Relaxed structures: Zr2TiGa2

In Zr2TiGa2, one Ti atom in 7 was replaced by Sc, Mo or Ta. All runs used one cell of 35 atoms, in which the atoms and the lattice relaxed.

Sc substituting for Ti in Zr2TiGa2 (C2/m), 1 in 7, relaxed in r2SCAN:
{"group": "C2/m", "cell": {"a": 17.746, "b": 8.383, "c": 9.802, "beta": 113.15}, "sites": [["Ga", "4i", 0.0097, 0, 0.74], ["Ga", "4i", 0.0618, 0.5, 0.9693], ["Ga", "4i", 0.0812, 0.5, 0.4625], ["Ga", "4i", 0.1343, 0, 0.6819], ["Ga", "4i", 0.1556, 0, 0.1776], ["Ga", "4i", 0.2064, 0.5, 0.4003], ["Ga", "4i", 0.2225, 0.5, 0.8887], ["Sc", "2a", 0, 0, 0], ["Ti", "4i", 0.0707, 0.5, 0.7149], ["Ti", "4i", 0.142, 0, 0.4264], ["Ti", "4i", 0.214, 0.5, 0.144], ["Zr", "4h", 0, 0.2053, 0.5], ["Zr", "8j", 0.0733, 0.3006, 0.2205], ["Zr", "8j", 0.1455, 0.2043, 0.9273], ["Zr", "8j", 0.2136, 0.2953, 0.6438]]}

Sc substituting for Ti in Zr2TiGa2 (C2/m), 1 in 7, relaxed in PBEsol:
{"group": "C2/m", "cell": {"a": 17.674, "b": 8.26, "c": 9.732, "beta": 113.36}, "sites": [["Ga", "4i", 0.0099, 0, 0.7401], ["Ga", "4i", 0.0615, 0.5, 0.9695], ["Ga", "4i", 0.0816, 0.5, 0.4628], ["Ga", "4i", 0.1339, 0, 0.6825], ["Ga", "4i", 0.1556, 0, 0.1777], ["Ga", "4i", 0.2061, 0.5, 0.4006], ["Ga", "4i", 0.2229, 0.5, 0.8885], ["Sc", "2a", 0, 0, 0], ["Ti", "4i", 0.0706, 0.5, 0.715], ["Ti", "4i", 0.142, 0, 0.427], ["Ti", "4i", 0.2139, 0.5, 0.144], ["Zr", "4h", 0, 0.2066, 0.5], ["Zr", "8j", 0.0734, 0.2992, 0.2206], ["Zr", "8j", 0.1453, 0.2058, 0.9277], ["Zr", "8j", 0.2138, 0.2938, 0.6437]]}

Sc substituting for Ti in Zr2TiGa2 (C2/m), 1 in 7, relaxed in HSE06:
{"group": "C2/m", "cell": {"a": 17.689, "b": 8.364, "c": 9.822, "beta": 112.81}, "sites": [["Ga", "4i", 0.009, 0.5, 0.2399], ["Ga", "4i", 0.0625, 0, 0.469], ["Ga", "4i", 0.0803, 0, 0.9627], ["Ga", "4i", 0.135, 0.5, 0.181], ["Ga", "4i", 0.1552, 0.5, 0.678], ["Ga", "4i", 0.2071, 0, 0.9004], ["Ga", "4i", 0.2217, 0, 0.3896], ["Sc", "2d", 0, 0.5, 0.5], ["Ti", "4i", 0.071, 0, 0.2148], ["Ti", "4i", 0.1418, 0.5, 0.9258], ["Ti", "4i", 0.2144, 0, 0.6444], ["Zr", "4g", 0, 0.2959, 0], ["Zr", "8j", 0.0732, 0.1976, 0.7211], ["Zr", "8j", 0.1459, 0.2973, 0.4263], ["Zr", "8j", 0.213, 0.203, 0.1446]]}

Sc substituting for Ti in Zr2TiGa2 (C2/m), 1 in 7, relaxed in HSE12:
{"group": "C2/m", "cell": {"a": 17.653, "b": 8.365, "c": 9.813, "beta": 112.74}, "sites": [["Ga", "4i", 0.0088, 0.5, 0.2399], ["Ga", "4i", 0.0626, 0, 0.4689], ["Ga", "4i", 0.0801, 0, 0.9625], ["Ga", "4i", 0.1352, 0.5, 0.1807], ["Ga", "4i", 0.1552, 0.5, 0.6781], ["Ga", "4i", 0.2073, 0, 0.9004], ["Ga", "4i", 0.2215, 0, 0.39], ["Sc", "2d", 0, 0.5, 0.5], ["Ti", "4i", 0.0711, 0, 0.2147], ["Ti", "4i", 0.1417, 0.5, 0.9256], ["Ti", "4i", 0.2145, 0, 0.6446], ["Zr", "4g", 0, 0.2962, 0], ["Zr", "8j", 0.0732, 0.1971, 0.7211], ["Zr", "8j", 0.146, 0.2977, 0.4259], ["Zr", "8j", 0.2127, 0.2025, 0.1449]]}

Mo substituting for Ti in Zr2TiGa2 (C2/m), 1 in 7, relaxed in r2SCAN:
{"group": "C2/m", "cell": {"a": 17.829, "b": 8.378, "c": 9.694, "beta": 114.23}, "sites": [["Ga", "4i", 0.0108, 0, 0.7442], ["Ga", "4i", 0.0613, 0.5, 0.9679], ["Ga", "4i", 0.081, 0.5, 0.455], ["Ga", "4i", 0.1331, 0, 0.6819], ["Ga", "4i", 0.154, 0, 0.1725], ["Ga", "4i", 0.2027, 0.5, 0.394], ["Ga", "4i", 0.2239, 0.5, 0.8871], ["Mo", "2a", 0, 0, 0], ["Ti", "4i", 0.0722, 0.5, 0.712], ["Ti", "4i", 0.1436, 0, 0.4274], ["Ti", "4i", 0.2147, 0.5, 0.1412], ["Zr", "4h", 0, 0.2072, 0.5], ["Zr", "8j", 0.0691, 0.2845, 0.2064], ["Zr", "8j", 0.1442, 0.2059, 0.9271], ["Zr", "8j", 0.2138, 0.2938, 0.6413]]}

Mo substituting for Ti in Zr2TiGa2 (C2/m), 1 in 7, relaxed in PBEsol:
{"group": "C2/m", "cell": {"a": 17.828, "b": 8.223, "c": 9.632, "beta": 114.65}, "sites": [["Ga", "4i", 0.0116, 0, 0.7438], ["Ga", "4i", 0.0607, 0.5, 0.9677], ["Ga", "4i", 0.0813, 0.5, 0.4542], ["Ga", "4i", 0.1327, 0, 0.6819], ["Ga", "4i", 0.1548, 0, 0.1717], ["Ga", "4i", 0.2021, 0.5, 0.3941], ["Ga", "4i", 0.2243, 0.5, 0.8868], ["Mo", "2a", 0, 0, 0], ["Ti", "4i", 0.0723, 0.5, 0.7118], ["Ti", "4i", 0.1436, 0, 0.427], ["Ti", "4i", 0.2145, 0.5, 0.1412], ["Zr", "4h", 0, 0.2093, 0.5], ["Zr", "8j", 0.0689, 0.2821, 0.2056], ["Zr", "8j", 0.1443, 0.2083, 0.927], ["Zr", "8j", 0.2136, 0.2916, 0.641]]}

Mo substituting for Ti in Zr2TiGa2 (C2/m), 1 in 7, relaxed in HSE06:
{"group": "C2/m", "cell": {"a": 17.774, "b": 8.371, "c": 9.698, "beta": 113.98}, "sites": [["Ga", "4i", 0.01, 0, 0.7442], ["Ga", "4i", 0.062, 0.5, 0.9676], ["Ga", "4i", 0.0803, 0.5, 0.455], ["Ga", "4i", 0.1338, 0, 0.6817], ["Ga", "4i", 0.1535, 0, 0.173], ["Ga", "4i", 0.2032, 0.5, 0.3931], ["Ga", "4i", 0.2233, 0.5, 0.8873], ["Mo", "2a", 0, 0, 0], ["Ti", "4i", 0.0724, 0.5, 0.7118], ["Ti", "4i", 0.1438, 0, 0.4274], ["Ti", "4i", 0.2148, 0.5, 0.1407], ["Zr", "4h", 0, 0.2054, 0.5], ["Zr", "8j", 0.0688, 0.2851, 0.2058], ["Zr", "8j", 0.144, 0.2041, 0.927], ["Zr", "8j", 0.2138, 0.2955, 0.6413]]}

Mo substituting for Ti in Zr2TiGa2 (C2/m), 1 in 7, relaxed in HSE12:
{"group": "C2/m", "cell": {"a": 17.725, "b": 8.378, "c": 9.686, "beta": 113.85}, "sites": [["Ga", "4i", 0.0095, 0, 0.7439], ["Ga", "4i", 0.0622, 0.5, 0.9677], ["Ga", "4i", 0.0801, 0.5, 0.4553], ["Ga", "4i", 0.134, 0, 0.682], ["Ga", "4i", 0.1533, 0, 0.1735], ["Ga", "4i", 0.2033, 0.5, 0.3928], ["Ga", "4i", 0.2232, 0.5, 0.8873], ["Mo", "2a", 0, 0, 0], ["Ti", "4i", 0.0723, 0.5, 0.712], ["Ti", "4i", 0.1439, 0, 0.4278], ["Ti", "4i", 0.2148, 0.5, 0.1405], ["Zr", "4h", 0, 0.2048, 0.5], ["Zr", "8j", 0.0687, 0.2856, 0.206], ["Zr", "8j", 0.1435, 0.2032, 0.9271], ["Zr", "8j", 0.214, 0.2962, 0.6413]]}

Ta substituting for Ti in Zr2TiGa2 (C2/m), 1 in 7, relaxed in r2SCAN:
{"group": "C2/m", "cell": {"a": 17.757, "b": 8.381, "c": 9.744, "beta": 113.6}, "sites": [["Ga", "4i", 0.0093, 0, 0.741], ["Ga", "4i", 0.0621, 0.5, 0.9687], ["Ga", "4i", 0.0809, 0.5, 0.4582], ["Ga", "4i", 0.1334, 0, 0.6827], ["Ga", "4i", 0.1549, 0, 0.1765], ["Ga", "4i", 0.2038, 0.5, 0.3954], ["Ga", "4i", 0.2232, 0.5, 0.8876], ["Ta", "2a", 0, 0, 0], ["Ti", "4i", 0.0713, 0.5, 0.7133], ["Ti", "4i", 0.1438, 0, 0.4293], ["Ti", "4i", 0.2147, 0.5, 0.1422], ["Zr", "4h", 0, 0.206, 0.5], ["Zr", "8j", 0.0703, 0.2913, 0.2109], ["Zr", "8j", 0.142, 0.2032, 0.9285], ["Zr", "8j", 0.2137, 0.2949, 0.6412]]}

Ta substituting for Ti in Zr2TiGa2 (C2/m), 1 in 7, relaxed in PBEsol:
{"group": "C2/m", "cell": {"a": 17.726, "b": 8.245, "c": 9.678, "beta": 113.93}, "sites": [["Ga", "4i", 0.0098, 0, 0.7405], ["Ga", "4i", 0.0616, 0.5, 0.9688], ["Ga", "4i", 0.0813, 0.5, 0.4578], ["Ga", "4i", 0.1331, 0, 0.6827], ["Ga", "4i", 0.1555, 0, 0.1762], ["Ga", "4i", 0.2033, 0.5, 0.3957], ["Ga", "4i", 0.2234, 0.5, 0.8874], ["Ta", "2a", 0, 0, 0], ["Ti", "4i", 0.0713, 0.5, 0.7132], ["Ti", "4i", 0.1438, 0, 0.4291], ["Ti", "4i", 0.2147, 0.5, 0.1422], ["Zr", "4h", 0, 0.208, 0.5], ["Zr", "8j", 0.0703, 0.2892, 0.2108], ["Zr", "8j", 0.1424, 0.2051, 0.9282], ["Zr", "8j", 0.2135, 0.2929, 0.6412]]}

Ta substituting for Ti in Zr2TiGa2 (C2/m), 1 in 7, relaxed in HSE06:
{"group": "C2/m", "cell": {"a": 17.709, "b": 8.365, "c": 9.761, "beta": 113.29}, "sites": [["Ga", "4i", 0.0083, 0, 0.7408], ["Ga", "4i", 0.0628, 0.5, 0.9682], ["Ga", "4i", 0.0803, 0.5, 0.4588], ["Ga", "4i", 0.1342, 0, 0.6828], ["Ga", "4i", 0.1543, 0, 0.1772], ["Ga", "4i", 0.2044, 0.5, 0.3946], ["Ga", "4i", 0.2225, 0.5, 0.8875], ["Ta", "2a", 0, 0, 0], ["Ti", "4i", 0.0711, 0.5, 0.7134], ["Ti", "4i", 0.1441, 0, 0.4298], ["Ti", "4i", 0.2145, 0.5, 0.1417], ["Zr", "4h", 0, 0.204, 0.5], ["Zr", "8j", 0.0705, 0.2929, 0.2109], ["Zr", "8j", 0.141, 0.2012, 0.9289], ["Zr", "8j", 0.2141, 0.2966, 0.6406]]}

Ta substituting for Ti in Zr2TiGa2 (C2/m), 1 in 7, relaxed in HSE12:
{"group": "C2/m", "cell": {"a": 17.666, "b": 8.371, "c": 9.751, "beta": 113.21}, "sites": [["Ga", "4i", 0.0079, 0, 0.7406], ["Ga", "4i", 0.0628, 0.5, 0.9679], ["Ga", "4i", 0.0802, 0.5, 0.4591], ["Ga", "4i", 0.1344, 0, 0.683], ["Ga", "4i", 0.1541, 0, 0.1776], ["Ga", "4i", 0.2046, 0.5, 0.394], ["Ga", "4i", 0.2224, 0.5, 0.8872], ["Ta", "2a", 0, 0, 0], ["Ti", "4i", 0.071, 0.5, 0.7133], ["Ti", "4i", 0.1443, 0, 0.4301], ["Ti", "4i", 0.2143, 0.5, 0.1413], ["Zr", "4h", 0, 0.2033, 0.5], ["Zr", "8j", 0.0707, 0.2931, 0.2109], ["Zr", "8j", 0.1406, 0.2006, 0.9292], ["Zr", "8j", 0.2146, 0.297, 0.6401]]}
